Relaxed structures: Nb8CN3

One point defect at a time was put into Nb8CN3: C vacancy; N vacancy (site 1 of 2); C-on-N antisite (site 2 of 2). The perfect cell has 48 atoms. Its lattice was held, and the atoms relaxed.

Nb8CN3 (P-3m1), relaxed in r2SCAN+SOC:
{"group": "P-3m1", "cell": {"a": 3.13, "c": 19.512}, "sites": [["C", "1a", 0, 0, 0], ["N", "1b", 0, 0, 0.5], ["N", "2c", 0, 0, 0.2514], ["Nb", "2d", "1/3", "2/3", 0.0636], ["Nb", "2d", "1/3", "2/3", 0.3133], ["Nb", "2d", "1/3", "2/3", 0.5618], ["Nb", "2d", "1/3", "2/3", 0.8101]]}

A neutral C vacancy in Nb8CN3 (P-3m1), 48-atom cell, relaxed in r2SCAN:
{"group": "P-3m1", "cell": {"a": 6.257, "c": 19.523}, "sites": [["C", "3e", 0, 0.5, 0], ["N", "1b", 0, 0, 0.5], ["N", "2c", 0, 0, 0.2513], ["N", "3f", 0, 0.5, 0.5], ["N", "6i", 0.0006, 0.5003, 0.2508], ["Nb", "2d", "1/3", "2/3", 0.0631], ["Nb", "2d", "1/3", "2/3", 0.3137], ["Nb", "2d", "1/3", "2/3", 0.5617], ["Nb", "2d", "1/3", "2/3", 0.8116], ["Nb", "6i", 0.1664, 0.3328, 0.1897], ["Nb", "6i", 0.1666, 0.3331, 0.4382], ["Nb", "6i", 0.1668, 0.3337, 0.6869], ["Nb", "6i", 0.169, 0.3381, 0.9356]]}

A neutral C vacancy in Nb8CN3 (P-3m1), 48-atom cell, relaxed in PBEsol:
{"group": "P-3m1", "cell": {"a": 6.229, "c": 19.329}, "sites": [["C", "3e", 0, 0.5, 0], ["N", "1b", 0, 0, 0.5], ["N", "2c", 0, 0, 0.2513], ["N", "3f", 0, 0.5, 0.5], ["N", "6i", 0.0001, 0.5001, 0.2508], ["Nb", "2d", "1/3", "2/3", 0.063], ["Nb", "2d", "1/3", "2/3", 0.313], ["Nb", "2d", "1/3", "2/3", 0.5612], ["Nb", "2d", "1/3", "2/3", 0.8112], ["Nb", "6i", 0.1664, 0.3328, 0.1904], ["Nb", "6i", 0.1666, 0.3332, 0.4389], ["Nb", "6i", 0.1669, 0.3337, 0.6874], ["Nb", "6i", 0.169, 0.3379, 0.9357]]}

A neutral C vacancy in Nb8CN3 (P-3m1), 48-atom cell, relaxed in r2SCAN+SOC:
{"group": "P-3m1", "cell": {"a": 6.259, "c": 19.512}, "sites": [["C", "3e", 0, 0.5, 0], ["N", "1b", 0, 0, 0.5], ["N", "2c", 0, 0, 0.2513], ["N", "3f", 0, 0.5, 0.5], ["N", "6i", 0.0007, 0.5003, 0.2508], ["Nb", "2d", "1/3", "2/3", 0.0631], ["Nb", "2d", "1/3", "2/3", 0.3137], ["Nb", "2d", "1/3", "2/3", 0.5617], ["Nb", "2d", "1/3", "2/3", 0.8116], ["Nb", "6i", 0.1664, 0.3328, 0.1897], ["Nb", "6i", 0.1666, 0.3331, 0.4382], ["Nb", "6i", 0.1668, 0.3337, 0.6869], ["Nb", "6i", 0.1691, 0.3381, 0.9356]]}

A neutral N vacancy (site 1 of 2) in Nb8CN3 (P-3m1), 48-atom cell, relaxed in r2SCAN:
{"group": "P3m1", "cell": {"a": 6.257, "c": 19.523}, "sites": [["C", "1a", 0, 0, 0.0004], ["C", "3d", 0.5, 0.0001, 0.9998], ["N", "1a", 0, 0, 0.2513], ["N", "1a", 0, 0, 0.4999], ["N", "3d", 0.0006, 0.5003, 0.2513], ["N", "3d", 0.5, 0.0001, 0.7485], ["N", "3d", 0.5002, 0.0004, 0.5004], ["Nb", "1b", "1/3", "2/3", 0.064], ["Nb", "1b", "1/3", "2/3", 0.3134], ["Nb", "1b", "1/3", "2/3", 0.5631], ["Nb", "1b", "1/3", "2/3", 0.8099], ["Nb", "1c", "2/3", "1/3", 0.1902], ["Nb", "1c", "2/3", "1/3", 0.4376], ["Nb", "1c", "2/3", "1/3", 0.6866], ["Nb", "1c", "2/3", "1/3", 0.935], ["Nb", "3d", 0.1664, 0.3327, 0.9367], ["Nb", "3d", 0.1667, 0.3334, 0.1897], ["Nb", "3d", 0.1669, 0.3338, 0.4383], ["Nb", "3d", 0.1676, 0.3351, 0.6859], ["Nb", "3d", 0.3328, 0.1664, 0.5615], ["Nb", "3d", 0.3333, 0.1667, 0.3133], ["Nb", "3d", 0.334, 0.167, 0.0639], ["Nb", "3d", 0.335, 0.1675, 0.8106]]}

A neutral N vacancy (site 1 of 2) in Nb8CN3 (P-3m1), 48-atom cell, relaxed in PBEsol:
{"group": "P3m1", "cell": {"a": 6.229, "c": 19.329}, "sites": [["C", "1a", 0, 0, 0.0004], ["C", "3d", 0.5, 0.0001, 0.9998], ["N", "1a", 0, 0, 0.2514], ["N", "1a", 0, 0, 0.4999], ["N", "3d", 0.0005, 0.5002, 0.2514], ["N", "3d", 0.5001, 0.0001, 0.7485], ["N", "3d", 0.5002, 0.0003, 0.5004], ["Nb", "1b", "1/3", "2/3", 0.0638], ["Nb", "1b", "1/3", "2/3", 0.3129], ["Nb", "1b", "1/3", "2/3", 0.5624], ["Nb", "1b", "1/3", "2/3", 0.8089], ["Nb", "1c", "2/3", "1/3", 0.1908], ["Nb", "1c", "2/3", "1/3", 0.4382], ["Nb", "1c", "2/3", "1/3", 0.6874], ["Nb", "1c", "2/3", "1/3", 0.9352], ["Nb", "3d", 0.1664, 0.3327, 0.9367], ["Nb", "3d", 0.1667, 0.3333, 0.1904], ["Nb", "3d", 0.1669, 0.3338, 0.4389], ["Nb", "3d", 0.1678, 0.3355, 0.6861], ["Nb", "3d", 0.3327, 0.1664, 0.5609], ["Nb", "3d", 0.3333, 0.1667, 0.3128], ["Nb", "3d", 0.334, 0.167, 0.0637], ["Nb", "3d", 0.3356, 0.1678, 0.8103]]}

A neutral N vacancy (site 1 of 2) in Nb8CN3 (P-3m1), 48-atom cell, relaxed in r2SCAN+SOC:
{"group": "P3m1", "cell": {"a": 6.259, "c": 19.512}, "sites": [["C", "1a", 0, 0, 0.0004], ["C", "3d", 0.5, 0.0001, 0.9998], ["N", "1a", 0, 0, 0.2513], ["N", "1a", 0, 0, 0.4999], ["N", "3d", 0.0006, 0.5003, 0.2513], ["N", "3d", 0.5, 0.0001, 0.7485], ["N", "3d", 0.5002, 0.0004, 0.5004], ["Nb", "1b", "1/3", "2/3", 0.064], ["Nb", "1b", "1/3", "2/3", 0.3134], ["Nb", "1b", "1/3", "2/3", 0.5631], ["Nb", "1b", "1/3", "2/3", 0.8099], ["Nb", "1c", "2/3", "1/3", 0.1902], ["Nb", "1c", "2/3", "1/3", 0.4376], ["Nb", "1c", "2/3", "1/3", 0.6866], ["Nb", "1c", "2/3", "1/3", 0.935], ["Nb", "3d", 0.1663, 0.3327, 0.9367], ["Nb", "3d", 0.1667, 0.3334, 0.1897], ["Nb", "3d", 0.1669, 0.3338, 0.4383], ["Nb", "3d", 0.1676, 0.3352, 0.6859], ["Nb", "3d", 0.3328, 0.1664, 0.5615], ["Nb", "3d", 0.3333, 0.1667, 0.3133], ["Nb", "3d", 0.334, 0.167, 0.0639], ["Nb", "3d", 0.3352, 0.1676, 0.8106]]}

A neutral C-on-N antisite (site 2 of 2) in Nb8CN3 (P-3m1), 48-atom cell, relaxed in r2SCAN:
{"group": "P-3m1", "cell": {"a": 6.257, "c": 19.523}, "sites": [["C", "1a", 0, 0, 0], ["C", "1b", 0, 0, 0.5], ["C", "3e", 0, 0.5, 0], ["N", "2c", 0, 0, 0.2511], ["N", "3f", 0, 0.5, 0.5], ["N", "6i", 0.0002, 0.5001, 0.2511], ["Nb", "2d", "1/3", "2/3", 0.0636], ["Nb", "2d", "1/3", "2/3", 0.3127], ["Nb", "2d", "1/3", "2/3", 0.5623], ["Nb", "2d", "1/3", "2/3", 0.8103], ["Nb", "6i", 0.1666, 0.3332, 0.4377], ["Nb", "6i", 0.1666, 0.3333, 0.1895], ["Nb", "6i", 0.1667, 0.3334, 0.9364], ["Nb", "6i", 0.1667, 0.3335, 0.6869]]}

A neutral C-on-N antisite (site 2 of 2) in Nb8CN3 (P-3m1), 48-atom cell, relaxed in PBEsol:
{"group": "P-3m1", "cell": {"a": 6.229, "c": 19.329}, "sites": [["C", "1a", 0, 0, 0], ["C", "1b", 0, 0, 0.5], ["C", "3e", 0, 0.5, 0], ["N", "2c", 0, 0, 0.2511], ["N", "3f", 0, 0.5, 0.5], ["N", "6i", 0, 0.5, 0.251], ["Nb", "2d", "1/3", "2/3", 0.0635], ["Nb", "2d", "1/3", "2/3", 0.3121], ["Nb", "2d", "1/3", "2/3", 0.5614], ["Nb", "2d", "1/3", "2/3", 0.8097], ["Nb", "6i", 0.1666, 0.3333, 0.1901], ["Nb", "6i", 0.1667, 0.3334, 0.9365], ["Nb", "6i", 0.1667, 0.3335, 0.6876], ["Nb", "6i", 0.1668, 0.3337, 0.4383]]}

A neutral C-on-N antisite (site 2 of 2) in Nb8CN3 (P-3m1), 48-atom cell, relaxed in r2SCAN+SOC:
{"group": "P-3m1", "cell": {"a": 6.259, "c": 19.512}, "sites": [["C", "1a", 0, 0, 0], ["C", "1b", 0, 0, 0.5], ["C", "3e", 0, 0.5, 0], ["N", "2c", 0, 0, 0.2511], ["N", "3f", 0, 0.5, 0.5], ["N", "6i", 0.0002, 0.5001, 0.2511], ["Nb", "2d", "1/3", "2/3", 0.0636], ["Nb", "2d", "1/3", "2/3", 0.3127], ["Nb", "2d", "1/3", "2/3", 0.5623], ["Nb", "2d", "1/3", "2/3", 0.8103], ["Nb", "6i", 0.1666, 0.3332, 0.4377], ["Nb", "6i", 0.1666, 0.3333, 0.1895], ["Nb", "6i", 0.1667, 0.3334, 0.9364], ["Nb", "6i", 0.1667, 0.3335, 0.687]]}
